Relaxed structures from a DFT study of interstitial As in WO3 (P21/c)

They can include metastable forms and reference structures, such as a clean host or a free molecule. Learned potentials proposed many of the starting structures, and made any amorphous part.

A periodic cell (AsO48W16, charge +3), relaxed in r2SCAN:
65
Lattice="0 -10.3897 0 10.5708 0 0.0118 5.0934 -5.1948 7.7434" pbc="T T T"
O 1.218 -8.638 0.042
O 3.95 -6.752 0.061
O 4.042 -1.656 0.085
O 9.244 -1.565 0.08
As 0.81 -6.868 0.275
O 2.386 -10.677 1.599
O 7.736 -5.433 1.565
O 4.994 -10.179 1.689
W 6.433 -9.069 1.685
O 5.062 -4.977 1.714
O 10.302 -4.96 1.728
W 6.55 -3.998 1.661
W 1.161 -3.822 1.706
O 7.67 -10.573 1.779
O 10.293 -10.153 1.778
O 2.438 -5.352 1.819
W 1.295 -9.339 1.892
O 10.854 -7.408 1.987
O 5.49 -7.532 2.106
O 10.765 -2.317 2.116
W 4.012 -1.453 2.137
W 9.055 -11.718 2.203
O 2.811 -8.025 2.179
O 8.128 -7.998 2.162
W 3.822 -6.519 2.224
W 9.108 -6.518 2.246
O 8.103 -2.862 2.181
O 2.848 -2.815 2.166
O 5.543 -2.387 2.238
O 11.805 -9.383 3.816
O 6.492 -9.321 3.813
O 6.608 -4.304 3.788
O 11.779 -4.143 3.839
O 9.156 -11.414 3.923
O 3.808 -11.339 3.86
O 3.92 -6.221 3.946
O 9.104 -6.159 3.94
O 4.944 -13.223 5.421
W 6.487 -9.018 5.539
W 6.444 -3.82 5.47
O 10.217 -13.212 5.631
O 7.599 -12.817 5.588
O 12.883 -12.782 5.625
W 11.679 -8.932 5.615
O 4.914 -8.022 5.647
O 10.163 -8.006 5.552
O 7.591 -7.567 5.604
O 12.85 -7.593 5.593
W 11.744 -3.871 5.569
W 14.327 -11.553 5.831
O 5.353 -10.636 5.89
O 10.656 -10.586 6.045
O 7.955 -10.219 5.997
O 10.626 -5.428 6.018
O 13.249 -5.032 6.012
W 9.162 -11.629 6.079
O 13.251 -10.173 6.099
W 9.071 -6.378 6.124
W 14.475 -6.422 6.106
O 5.386 -5.387 6.081
O 7.952 -4.991 6.184
O 11.69 -14.014 7.703
O 14.663 -12.077 7.668
O 6.417 -8.833 7.71
O 11.661 -8.757 7.687

A periodic cell (AsO48W16, charge +3), relaxed in r2SCAN:
65
Lattice="0 -10.3897 0 10.5708 0 0.0118 5.0934 -5.1948 7.7434" pbc="T T T"
O 4.025 -6.726 0.048
O 4.053 -1.631 0.038
O 9.286 -1.518 0.02
O 1.01 -8.759 0.081
O 2.397 -10.672 1.629
O 7.697 -5.487 1.555
W 6.757 -3.971 1.63
O 7.635 -10.628 1.749
W 6.568 -8.923 1.705
O 2.363 -5.413 1.728
O 10.315 -4.972 1.748
W 1.264 -3.734 1.667
O 5.01 -10.21 1.777
O 5.056 -4.939 1.812
O 10.297 -10.145 1.892
W 1.474 -9.191 1.918
O 8.137 -2.865 2.041
W 4.114 -11.754 2.082
O 2.828 -8.038 2.053
O 8.11 -7.996 2.075
O 5.417 -7.589 2.096
W 3.887 -6.301 2.135
O 2.836 -2.813 2.09
O 10.718 -2.369 2.071
W 9.135 -11.548 2.173
W 9.363 -6.456 2.231
O 5.524 -2.419 2.188
O 10.734 -7.597 2.325
O 6.557 -9.352 3.811
O 6.634 -4.195 3.806
O 11.806 -4.122 3.8
O 9.11 -11.473 3.927
O 3.855 -11.45 3.926
O 11.906 -9.44 3.869
O 3.85 -6.255 3.893
O 9.082 -6.101 3.934
W 6.632 -9.075 5.543
O 10.139 -8.024 5.488
W 6.58 -3.884 5.51
W 11.868 -3.886 5.535
O 10.18 -13.26 5.634
O 12.868 -12.762 5.641
W 11.672 -8.955 5.602
O 4.908 -8.088 5.608
O 12.825 -7.583 5.61
O 7.569 -7.523 5.574
O 7.536 -12.776 5.651
O 4.829 -13.387 5.774
W 3.823 -11.45 5.811
O 5.404 -10.636 5.934
O 13.246 -5.044 5.919
W 9.248 -11.729 6.046
O 10.693 -10.623 6.002
O 8.022 -10.194 5.975
W 3.958 -6.58 6.002
O 5.395 -5.447 5.965
O 10.629 -5.429 5.996
O 13.306 -10.11 6.128
W 9.137 -6.407 6.053
O 7.967 -4.96 6.171
As 14.87 -13.894 7.486
O 11.688 -14.038 7.692
O 14.524 -12.112 7.714
O 6.417 -8.802 7.66
O 11.633 -8.787 7.655

A periodic cell (AsO120W40, charge +3), relaxed in r2SCAN:
161
Lattice="5.0934 -10.3897 7.7434 -10.3788 -5.1948 -7.7494 5.4774 -10.3897 -7.7316" pbc="T T T"
W -3.617 -14.374 -13.838
O -3.66 -14.614 -11.666
O -0.974 -16.53 -11.571
O -6.298 -11.384 -11.58
W -3.691 -14.246 -9.956
W 1.574 -14.157 -9.953
O 0.031 -18.372 -9.932
O -2.549 -17.918 -9.945
O -5.252 -13.215 -9.93
O 0.025 -13.201 -9.924
O -2.579 -12.796 -9.932
O -4.79 -10.59 -9.464
O -7.448 -10.2 -9.458
O -2.222 -10.203 -9.492
W -1.026 -21.942 -9.409
O -2.177 -20.542 -9.434
W -0.989 -16.765 -9.404
O -4.785 -15.796 -9.438
O 0.53 -15.775 -9.426
O -2.166 -15.36 -9.443
W -6.239 -11.658 -9.416
W -1.07 -11.628 -9.433
O 1.521 -19.135 -7.789
O -3.761 -13.964 -7.794
O 1.538 -13.95 -7.778
O -3.753 -8.778 -7.805
O -1.073 -22.357 -7.701
O -1.076 -17.171 -7.702
O -6.335 -12 -7.703
O -1.111 -11.953 -7.703
O 4.229 -12.025 -7.686
O -6.377 -6.776 -7.71
W 1.475 -19.543 -6.082
O -2.649 -15.761 -6.054
W -3.817 -14.378 -6.088
W 1.467 -14.335 -6.068
O 2.638 -10.576 -6.077
O 5.226 -10.162 -6.055
W -3.815 -9.152 -6.083
O -7.936 -5.369 -6.073
O 2.628 -20.937 -6.048
O -0.066 -20.536 -6.043
O 2.655 -15.736 -6.006
O -0.04 -15.354 -6.043
O 5.255 -15.344 -6.007
O -2.634 -10.542 -6.045
O -5.326 -10.162 -6.035
O -0.033 -10.138 -5.921
W 1.544 -9.21 -5.807
O 2.986 -23.551 -5.568
O 0.392 -23.151 -5.557
W -1.093 -22.124 -5.552
O -2.279 -18.359 -5.579
O 3.017 -18.338 -5.587
O 0.408 -17.941 -5.569
W 4.17 -16.957 -5.649
O -2.295 -13.168 -5.563
O -4.88 -12.765 -5.558
O 0.389 -12.749 -5.566
O -7.552 -7.963 -5.577
O 2.999 -7.965 -5.621
O -2.278 -7.927 -5.62
O -4.878 -7.556 -5.58
W -1.124 -16.954 -5.532
O 3.013 -13.152 -5.55
O 5.722 -12.76 -5.533
W -6.402 -11.777 -5.53
W -1.162 -11.77 -5.519
W 4.207 -11.792 -5.519
O 0.365 -7.546 -5.479
W -6.399 -6.552 -5.545
W -1.126 -6.516 -5.501
O 1.432 -19.735 -3.935
O -3.86 -14.581 -3.921
O 1.436 -14.572 -3.898
O 6.764 -14.574 -3.913
O -3.821 -9.356 -3.927
O 1.505 -9.399 -3.878
O -3.822 -4.186 -3.923
O 4.093 -21.764 -3.825
O 4.125 -16.586 -3.806
O -1.181 -16.549 -3.824
O -6.489 -11.371 -3.823
O -1.223 -11.362 -3.812
O 4.1 -11.347 -3.821
O -1.236 -6.12 -3.793
W 6.858 -19.501 -2.198
W 1.365 -19.344 -2.224
O -0.168 -18.375 -2.181
O -2.754 -17.965 -2.198
O 2.524 -17.947 -2.154
W -3.925 -14.154 -2.219
W 1.316 -14.123 -2.204
W 6.708 -14.12 -2.216
O -5.47 -13.19 -2.193
O -0.202 -13.17 -2.213
O 5.141 -13.185 -2.188
O 2.511 -12.756 -2.175
O -2.785 -12.75 -2.178
W -3.903 -8.958 -2.22
O -0.153 -7.993 -2.18
O -2.761 -7.551 -2.163
W 1.521 -3.867 -2.204
O -0.132 -2.848 -2.151
O -2.764 -2.357 -2.176
O 7.769 -17.957 -2.135
W 1.37 -8.96 -2.107
O 2.516 -7.574 -2.14
O 5.057 -18.52 -1.98
W 4.064 -16.63 -1.924
O 5.555 -20.979 -1.689
O 8.202 -20.58 -1.673
W -1.225 -16.743 -1.669
O -4.997 -15.788 -1.697
O 0.317 -15.765 -1.688
O 5.616 -15.776 -1.743
O -2.391 -15.363 -1.705
O 2.937 -15.311 -1.655
W 4.048 -11.591 -1.654
W -1.259 -11.549 -1.665
O -4.976 -10.576 -1.717
O 0.294 -10.59 -1.71
O 2.91 -10.177 -1.662
O -2.386 -10.142 -1.681
W -1.236 -6.344 -1.68
O 0.305 -5.405 -1.705
O -2.364 -4.948 -1.671
As 4.537 -19.056 -0.296
O -3.955 -13.951 -0.065
O 6.629 -13.951 -0.064
O 1.319 -13.924 -0.067
O 1.325 -8.765 -0.059
O 1.359 -3.58 -0.051
O 4.124 -17.289 -0.039
O -1.292 -11.968 0.042
O 6.361 -19.09 0.063
O 4.011 -12.005 0.051
O -1.275 -6.769 0.056
O 2.457 -15.737 1.634
W 6.588 -14.359 1.645
W 1.291 -14.346 1.64
O 7.724 -15.763 1.678
O -0.233 -15.347 1.686
O 5.041 -15.347 1.688
O 2.44 -10.57 1.682
O -0.238 -10.15 1.71
O 5.03 -10.169 1.693
W 1.298 -9.19 1.666
O 2.465 -5.381 1.669
W 1.335 -3.978 1.661
O 0.205 -7.553 2.147
O 2.808 -13.157 2.17
O 0.202 -12.755 2.17
O 5.504 -12.767 2.197
W -1.33 -11.775 2.196
W 3.986 -11.779 2.218
O 2.81 -7.97 2.162
O 6.564 -14.61 3.826
O 1.279 -9.38 3.812
O 3.909 -11.372 3.929
W 3.992 -11.744 6.066

A periodic cell (AsO120W40, charge +3), relaxed in r2SCAN:
161
Lattice="5.0934 -10.3897 7.7434 -10.3788 -5.1948 -7.7494 5.4774 -10.3897 -7.7316" pbc="T T T"
W -3.671 -14.393 -13.824
O -3.687 -14.577 -11.679
O -1.09 -16.562 -11.568
O -6.311 -11.369 -11.581
W -3.773 -14.173 -9.971
O -0.04 -18.38 -9.944
O -2.623 -17.983 -9.917
O -5.295 -13.186 -9.94
O -0.004 -13.2 -9.904
O -2.607 -12.779 -9.92
W 1.506 -14.184 -9.833
O -4.846 -15.787 -9.467
O 0.43 -15.798 -9.47
W -1.08 -21.965 -9.396
O -2.24 -20.582 -9.427
W -1.132 -16.776 -9.408
O -2.258 -15.368 -9.418
W -6.358 -11.572 -9.411
W -1.099 -11.563 -9.416
O -4.825 -10.585 -9.445
O -7.522 -10.187 -9.445
O -2.235 -10.178 -9.435
O 1.454 -19.119 -7.794
O 1.481 -13.979 -7.806
O -3.832 -13.943 -7.797
O -3.808 -8.747 -7.8
O -1.125 -22.385 -7.692
O -1.159 -17.171 -7.698
O -6.412 -11.986 -7.704
O -1.132 -11.992 -7.693
O 4.156 -12.009 -7.694
O -6.429 -6.802 -7.686
O 2.572 -20.957 -6.072
O -0.086 -20.547 -6.06
W 1.307 -19.402 -6.072
O 2.567 -15.8 -6.075
O 5.147 -15.367 -6.052
W 1.438 -14.405 -6.07
W -3.931 -14.298 -6.088
O -2.708 -10.571 -6.086
O 2.59 -10.605 -6.07
O -5.393 -10.151 -6.064
O -0.095 -10.16 -6.051
W -3.849 -9.16 -6.096
W 1.459 -9.203 -6.088
O -7.999 -5.408 -6.07
O -2.724 -15.748 -6.043
O -0.104 -15.343 -6.044
O 5.18 -10.173 -6.035
O -5.408 -4.98 -6.005
O 3.01 -23.576 -5.602
O 0.393 -23.145 -5.571
O -2.328 -18.371 -5.553
O 2.967 -18.396 -5.575
O 0.336 -17.904 -5.601
O -2.31 -13.177 -5.605
O 2.961 -13.196 -5.581
O 0.356 -12.754 -5.573
O 5.649 -12.77 -5.556
O -4.922 -12.735 -5.569
W -1.169 -11.789 -5.64
O -2.308 -7.994 -5.572
O 2.991 -8.002 -5.574
O -4.944 -7.569 -5.561
W -1.156 -22.186 -5.539
W 3.919 -22.029 -5.54
W 4.108 -16.986 -5.527
W -1.312 -16.889 -5.544
W 4.108 -11.794 -5.531
W -6.475 -11.709 -5.543
O -7.631 -8.031 -5.543
O 0.409 -7.578 -5.543
W -6.512 -6.634 -5.532
W -1.114 -6.628 -5.544
O 1.437 -14.629 -3.956
O 1.389 -19.773 -3.937
O -3.877 -14.565 -3.919
O 6.65 -14.613 -3.907
O -1.297 -11.346 -3.871
O -3.897 -9.402 -3.926
O 1.422 -9.388 -3.938
O -3.911 -4.179 -3.941
O 4.017 -21.754 -3.82
O 4.03 -16.571 -3.824
O -1.267 -16.536 -3.831
O 4.029 -11.394 -3.823
O -6.513 -11.333 -3.834
O -1.229 -6.179 -3.848
O -0.157 -13.203 -2.266
W 1.31 -19.364 -2.226
W 6.625 -19.371 -2.201
O -0.209 -18.377 -2.204
O 5.092 -18.39 -2.171
O -2.803 -17.982 -2.175
O 2.485 -17.984 -2.178
O 7.788 -17.985 -2.171
W -3.984 -14.213 -2.205
W 1.331 -14.236 -2.248
W 6.6 -14.2 -2.202
O -5.474 -13.187 -2.198
O 5.081 -13.199 -2.168
W -4.001 -8.96 -2.23
W 1.361 -8.978 -2.232
O -0.186 -8.003 -2.181
O -2.807 -7.599 -2.192
O 2.498 -7.582 -2.187
W 1.326 -3.803 -2.215
O -0.205 -2.815 -2.179
O -2.817 -2.414 -2.165
O -2.795 -12.785 -2.134
O 2.486 -12.825 -2.128
W -1.339 -11.54 -1.941
O 0.238 -10.612 -1.828
O 5.534 -20.995 -1.713
O 8.143 -20.597 -1.69
W -1.293 -16.786 -1.652
O -5.02 -15.8 -1.713
O 0.253 -15.795 -1.696
O 5.531 -15.796 -1.688
O -2.429 -15.382 -1.688
W 4.016 -11.597 -1.665
O -5.022 -10.59 -1.697
O -2.434 -10.176 -1.664
O 2.841 -10.206 -1.704
W -1.266 -6.412 -1.676
O 0.25 -5.403 -1.7
O -2.442 -5.01 -1.73
W 4.007 -16.798 -1.647
O 2.842 -15.405 -1.647
O -4.008 -13.981 -0.058
O -1.059 -12.056 -0.069
O 6.589 -19.168 -0.049
O 6.578 -13.977 -0.038
O 1.181 -13.858 0.033
O 1.314 -8.802 -0.043
O -1.333 -6.803 0.033
O 1.279 -3.585 -0.046
O 3.975 -17.218 0.061
O 3.957 -11.971 0.057
As 0.763 -12.092 0.291
O 2.363 -15.834 1.644
O 7.689 -15.778 1.695
O 4.979 -15.372 1.686
W 6.522 -14.401 1.666
O 2.427 -10.549 1.749
O -0.26 -10.163 1.692
O 4.999 -10.164 1.707
W 1.276 -9.128 1.687
O 2.369 -5.393 1.694
W 1.195 -3.995 1.656
W 1.233 -14.516 1.919
O 0.247 -12.626 1.976
O 2.785 -13.201 2.153
O 5.471 -12.763 2.179
W 3.933 -11.804 2.219
O 2.78 -7.955 2.188
O 0.178 -7.551 2.177
O 6.477 -14.598 3.82
O 1.199 -9.379 3.82
O 3.865 -11.409 3.93
W 3.821 -11.598 6.074

A periodic cell (AsO120W40, charge +3), relaxed in r2SCAN:
161
Lattice="5.0934 -10.3897 7.7434 -10.3788 -5.1948 -7.7494 5.4774 -10.3897 -7.7316" pbc="T T T"
W -3.791 -14.233 -13.808
O -3.71 -14.624 -11.689
O -1.087 -16.541 -11.625
O -6.36 -11.396 -11.579
W -3.743 -14.227 -9.974
W 1.565 -14.225 -9.969
O 0.089 -18.4 -9.907
O -2.533 -18.051 -9.939
O -5.258 -13.222 -9.919
O 0.046 -13.231 -9.935
O -2.567 -12.847 -9.934
O -2.222 -20.64 -9.465
O 0.478 -15.816 -9.467
O -4.813 -10.639 -9.468
W -1.057 -22.033 -9.409
W -1.048 -16.811 -9.408
O -4.807 -15.819 -9.439
O -2.217 -15.435 -9.449
W -6.343 -11.62 -9.407
W -1.06 -11.638 -9.402
O 0.465 -10.644 -9.44
O -7.487 -10.226 -9.443
O -2.221 -10.246 -9.423
O 1.518 -19.224 -7.767
O -3.737 -13.994 -7.794
O 1.529 -13.998 -7.781
O -3.801 -8.809 -7.767
O -1.127 -22.409 -7.691
O -1.078 -17.202 -7.697
O -6.373 -11.988 -7.675
O -1.102 -12.046 -7.69
O 4.184 -12.047 -7.681
O -6.35 -6.819 -7.669
O 2.572 -21.07 -6.051
W 1.463 -19.662 -6.058
O -2.693 -15.844 -6.069
O 2.591 -15.843 -6.068
O 5.171 -15.403 -6.056
W -3.7 -14.358 -6.084
W 1.524 -14.395 -6.078
O -2.734 -10.672 -6.078
O 5.17 -10.178 -6.061
W 1.476 -9.233 -6.074
W -3.63 -9.128 -6.058
O -8.062 -5.434 -6.086
O -0.112 -20.571 -6.026
O -0.085 -15.356 -6.031
O 2.588 -10.647 -6.048
O -0.116 -10.183 -6.043
O -5.321 -4.979 -6.036
O -5.491 -10.098 -5.852
W -6.519 -6.243 -5.658
O 2.978 -23.666 -5.566
O 0.345 -23.129 -5.591
W -1.298 -22.105 -5.556
O -2.27 -18.395 -5.61
O 2.987 -18.44 -5.567
O -2.266 -13.234 -5.582
O 3.01 -13.231 -5.566
O -4.878 -12.795 -5.595
O 5.704 -12.796 -5.57
W -6.458 -11.936 -5.583
O -7.489 -8.111 -5.602
O -2.296 -8.004 -5.632
O 2.975 -8.028 -5.568
O 0.382 -7.603 -5.558
W -1.018 -6.464 -5.56
O 0.394 -17.989 -5.548
W 4.13 -17.044 -5.536
W -1.049 -16.928 -5.54
O 0.399 -12.791 -5.547
W -1.085 -11.778 -5.541
W 4.175 -11.816 -5.54
O -5.061 -7.74 -5.37
As -6.21 -8.961 -4.596
O 1.427 -19.822 -3.926
O -3.861 -14.636 -3.938
O 1.44 -14.643 -3.931
O 6.705 -14.623 -3.937
O -6.553 -11.521 -3.859
O -3.817 -9.443 -3.881
O 1.418 -9.443 -3.927
O -3.824 -4.246 -3.945
O 4.058 -21.823 -3.832
O -1.195 -16.586 -3.828
O 4.074 -16.616 -3.835
O -1.218 -11.407 -3.836
O 4.106 -11.409 -3.837
O -1.201 -6.2 -3.839
W 1.36 -19.423 -2.213
W 6.638 -19.44 -2.215
O -0.162 -18.422 -2.175
O 5.117 -18.433 -2.181
O 7.797 -18.056 -2.156
O -2.75 -18.012 -2.162
O 2.522 -18.038 -2.153
W -3.926 -14.235 -2.228
W 1.389 -14.233 -2.222
W 6.648 -14.231 -2.22
O -5.448 -13.241 -2.186
O -0.145 -13.244 -2.187
O 5.142 -13.221 -2.176
O -2.755 -12.849 -2.187
O 2.545 -12.838 -2.197
W 1.357 -9.038 -2.216
O -0.154 -8.031 -2.191
O -2.724 -7.64 -2.154
W 1.37 -3.815 -2.218
O -0.156 -2.829 -2.199
O -2.745 -2.446 -2.193
W -3.861 -9.031 -2.146
O 2.527 -7.648 -2.146
O 8.162 -20.637 -1.68
W -1.23 -16.815 -1.655
W 4.056 -16.833 -1.659
O -4.998 -15.83 -1.698
O 0.291 -15.822 -1.694
O 5.571 -15.818 -1.707
O -2.398 -15.433 -1.676
O 2.887 -15.442 -1.692
W -1.228 -11.667 -1.651
W 4.046 -11.623 -1.659
O -5.026 -10.631 -1.728
O 0.28 -10.648 -1.709
O -2.393 -10.264 -1.652
O 2.881 -10.241 -1.698
W -1.216 -6.417 -1.656
O 0.309 -5.432 -1.719
O -2.387 -5.04 -1.686
O -4.005 -13.956 -0.051
O 1.313 -3.631 -0.06
O 6.594 -19.221 -0.033
O 1.382 -13.97 -0.038
O 6.619 -13.964 -0.041
O 1.282 -8.852 -0.046
O 4.025 -17.217 0.055
O -1.281 -12.085 0.055
O 3.994 -12.017 0.052
O -1.264 -6.839 0.051
W 1.226 -4.062 1.639
O 2.42 -15.846 1.66
O 7.643 -15.805 1.696
O 5.027 -15.339 1.737
W 1.482 -14.297 1.681
W 6.613 -14.221 1.684
O 2.363 -10.682 1.694
O -0.325 -10.237 1.678
O 5.012 -10.143 1.707
W 1.191 -9.254 1.657
O 2.37 -5.471 1.718
O 2.869 -13.223 2.148
O 2.801 -8.131 2.126
O 0.201 -12.829 2.197
O 5.475 -12.753 2.163
W -1.337 -11.878 2.205
W 3.999 -11.615 2.18
O 0.202 -7.629 2.177
O 6.544 -14.593 3.811
O 1.21 -9.459 3.804
O 3.895 -11.353 3.902
W 3.85 -11.631 6.088

A periodic cell (AsO48W16, charge +3), relaxed in r2SCAN:
65
Lattice="0 -10.3897 0 10.5708 0 0.0118 5.0934 -5.1948 7.7434" pbc="T T T"
O 3.995 -6.727 0.026
O 4.075 -1.673 0.032
O 1.535 -8.765 0.093
O 9.278 -6.805 0.089
O 9.243 -1.625 0.08
As 3.357 -9.203 0.421
O 2.548 -10.509 1.481
W 6.448 -3.842 1.649
O 7.695 -10.626 1.693
O 5.011 -10.13 1.732
O 10.243 -10.139 1.692
W 6.626 -9.185 1.697
O 2.388 -5.425 1.72
O 7.575 -5.389 1.66
O 10.256 -4.968 1.711
O 4.959 -4.891 1.697
W 1.251 -4.02 1.664
W 11.567 -9.02 1.938
O 2.951 -8.105 2.008
O 5.521 -7.493 2.146
W 3.89 -11.764 2.228
O 8.115 -7.992 2.185
O 10.741 -7.491 2.219
W 4.015 -6.513 2.201
W 9.01 -6.401 2.185
O 8.079 -2.882 2.193
O 2.788 -2.784 2.162
O 10.772 -2.369 2.17
O 5.508 -2.311 2.202
W 9.206 -1.474 2.192
O 6.485 -9.373 3.816
O 11.902 -9.449 3.771
O 6.493 -4.266 3.806
O 11.783 -4.187 3.826
O 3.834 -11.393 3.931
O 9.147 -11.396 3.887
O 3.852 -6.207 3.911
O 9.069 -6.11 3.904
W 6.414 -8.974 5.53
O 10.234 -8.049 5.513
W 6.544 -3.901 5.508
W 11.714 -3.792 5.536
O 4.951 -13.25 5.649
O 10.186 -13.197 5.591
O 7.607 -12.836 5.558
O 12.888 -12.799 5.598
W 11.888 -9.086 5.586
O 4.878 -7.999 5.58
O 7.583 -7.594 5.564
O 12.871 -7.605 5.556
W 9.118 -11.554 6.032
O 5.326 -10.6 6.034
O 10.636 -10.574 6.001
O 7.924 -10.207 6.004
O 13.239 -10.229 6.042
W 9.235 -6.575 6.043
O 10.615 -5.406 6.022
W 14.505 -11.742 6.106
W 14.41 -6.379 6.117
O 5.339 -5.384 6.092
O 7.939 -5.054 6.13
O 13.214 -5.026 6.069
O 11.682 -13.989 7.732
O 6.396 -8.81 7.702
O 11.659 -8.735 7.673

A periodic cell (AsO48W16, charge +3), relaxed in HSE06:
65
Lattice="0 -10.3897 0 10.5708 0 0.0118 5.0934 -5.1948 7.7434" pbc="T T T"
O 9.344 -6.764 0.049
O 4.053 -6.674 0.093
O 4.087 -1.617 0.1
O 9.334 -1.537 0.07
O 2.311 -10.625 1.656
O 7.723 -10.609 1.714
W 6.74 -9.134 1.685
W 1.173 -9.009 1.682
O 2.354 -5.451 1.734
O 7.621 -5.435 1.701
O 10.244 -4.938 1.749
W 1.286 -4.033 1.66
W 6.708 -3.88 1.683
O 5.057 -10.152 1.754
O 10.29 -10.127 1.789
O 4.882 -4.872 1.937
W 3.852 -11.429 2.079
O 2.827 -8.102 2.062
O 8.141 -7.982 2.116
O 8.072 -2.778 2.074
W 9.35 -11.712 2.2
O 5.508 -7.587 2.15
O 10.767 -7.511 2.165
W 3.974 -6.703 2.155
W 9.207 -6.453 2.2
O 2.9 -2.913 2.161
O 10.785 -2.377 2.174
O 5.317 -2.542 2.376
As 4.194 -3.736 3.209
O 3.808 -11.378 3.823
O 11.854 -9.361 3.795
O 6.547 -9.331 3.807
O 11.787 -4.168 3.827
O 9.165 -11.45 3.9
O 3.815 -6.311 3.857
O 9.146 -6.205 3.903
O 6.577 -4.197 3.852
W 11.898 -9.112 5.519
W 6.454 -8.967 5.513
W 11.735 -3.784 5.536
O 5.022 -13.155 5.573
O 10.257 -13.151 5.628
O 12.962 -12.863 5.597
O 4.967 -7.955 5.575
O 10.279 -7.998 5.61
O 12.944 -7.671 5.646
O 7.663 -7.638 5.639
W 6.646 -3.916 5.594
O 7.691 -12.854 5.659
O 5.322 -10.534 5.981
O 10.607 -10.541 5.978
O 7.918 -10.254 6.016
O 13.215 -10.302 5.986
O 10.592 -5.364 6.029
O 5.295 -5.335 5.973
O 13.18 -5.083 6.02
W 14.541 -11.711 6.075
W 9.136 -11.559 6.1
W 9.269 -6.565 6.101
W 14.413 -6.389 6.101
O 7.938 -5.107 6.052
O 6.347 -13.991 7.711
O 11.737 -14.022 7.727
O 6.408 -8.838 7.719
O 11.656 -8.828 7.733

A periodic cell (AsO48W16, charge +2, net moment 1 μB), relaxed in HSE06:
65
Lattice="0 -10.3897 0 10.5708 0 0.0118 5.0934 -5.1948 7.7434" pbc="T T T"
O 1.172 -8.667 0.066
O 3.961 -6.692 0.058
O 4.027 -1.533 0.063
O 9.242 -1.505 0.071
As 0.775 -6.919 0.273
O 7.73 -5.409 1.621
O 2.386 -10.598 1.744
W 6.435 -9.066 1.69
W 6.479 -3.921 1.717
W 1.144 -3.839 1.698
O 5.006 -10.167 1.76
O 10.278 -10.177 1.813
O 5.081 -4.992 1.767
O 10.324 -4.984 1.761
O 7.666 -10.592 1.852
O 2.463 -5.328 1.878
W 11.791 -9.292 2.001
O 5.478 -7.549 2.035
O 10.828 -7.418 1.987
O 10.753 -2.338 2.046
O 2.789 -7.987 2.131
O 8.117 -8.015 2.097
O 8.106 -2.868 2.134
O 2.816 -2.781 2.073
O 5.515 -2.376 2.138
W 3.935 -1.406 2.056
W 9.043 -11.728 2.2
W 3.808 -6.524 2.215
W 9.045 -6.501 2.196
O 6.509 -9.26 3.82
O 11.748 -9.264 3.84
O 6.579 -4.201 3.8
O 11.791 -4.062 3.837
O 9.183 -11.513 3.919
O 3.814 -11.449 3.861
O 3.952 -6.312 3.938
O 9.066 -6.218 3.902
O 4.983 -13.179 5.497
W 6.626 -9.084 5.548
W 6.466 -3.812 5.505
O 7.62 -12.824 5.64
O 10.158 -7.958 5.628
O 7.598 -7.573 5.643
W 11.892 -3.929 5.571
O 10.252 -13.213 5.721
O 12.906 -12.812 5.687
W 3.793 -11.538 5.749
W 11.702 -8.915 5.727
O 4.95 -8.02 5.727
O 12.884 -7.604 5.656
O 5.302 -10.56 5.858
O 7.946 -10.253 5.911
O 10.594 -5.378 5.941
O 13.244 -5.072 5.91
O 10.608 -10.558 6.004
O 13.186 -10.211 5.973
O 5.357 -5.362 6.05
W 9.26 -11.747 6.071
W 4 -6.529 6.082
W 9.105 -6.373 6.067
O 7.911 -5.01 6.092
O 11.712 -14.125 7.708
O 14.652 -12.017 7.676
O 6.431 -8.922 7.711
O 11.655 -8.798 7.696

A periodic cell (AsO48W16, charge +3), relaxed in DD-RSH-CAM:
65
Lattice="0 -10.3897 0 10.5708 0 0.0118 5.0934 -5.1948 7.7434" pbc="T T T"
O 9.344 -6.701 0.039
O 4.029 -6.595 0.083
O 4.097 -1.56 0.105
O 9.321 -1.449 0.061
O 2.336 -10.604 1.704
W 6.741 -9.134 1.689
W 1.175 -9.003 1.684
W 1.275 -4.04 1.668
W 6.716 -3.869 1.691
O 7.742 -10.581 1.787
O 5.073 -10.165 1.802
O 10.32 -10.149 1.843
O 2.361 -5.432 1.812
O 7.638 -5.412 1.763
O 10.257 -4.957 1.786
O 2.811 -8.077 2.012
O 4.891 -4.886 1.971
O 8.058 -2.751 2.015
W 3.858 -11.421 2.08
O 8.119 -7.958 2.065
O 5.488 -7.593 2.074
O 10.742 -7.531 2.112
W 3.974 -6.702 2.148
O 2.905 -2.912 2.123
O 10.77 -2.392 2.107
W 9.362 -11.711 2.192
W 9.198 -6.457 2.198
O 5.305 -2.563 2.337
As 4.163 -3.724 3.155
O 3.817 -11.444 3.812
O 11.86 -9.292 3.804
O 6.526 -9.242 3.809
O 3.838 -6.386 3.846
O 11.765 -4.085 3.835
O 9.182 -11.534 3.888
O 9.153 -6.272 3.893
O 6.601 -4.141 3.855
W 11.914 -9.125 5.525
W 6.46 -8.962 5.517
W 11.74 -3.777 5.545
O 5.075 -13.106 5.623
O 13.01 -12.92 5.644
O 5.026 -7.897 5.639
W 6.653 -3.932 5.588
O 10.313 -13.095 5.693
O 7.743 -12.923 5.711
O 10.338 -7.938 5.663
O 7.717 -7.702 5.693
O 13 -7.731 5.702
O 5.255 -10.476 5.936
O 10.535 -10.477 5.935
O 13.153 -10.365 5.938
O 7.849 -10.325 5.943
O 5.232 -5.278 5.922
O 13.122 -5.141 5.95
O 10.529 -5.306 5.996
O 7.88 -5.173 6.013
W 14.555 -11.72 6.072
W 9.126 -11.555 6.096
W 9.279 -6.562 6.109
W 14.404 -6.381 6.093
O 6.344 -14.061 7.722
O 11.751 -14.102 7.735
O 6.418 -8.915 7.731
O 11.656 -8.897 7.747
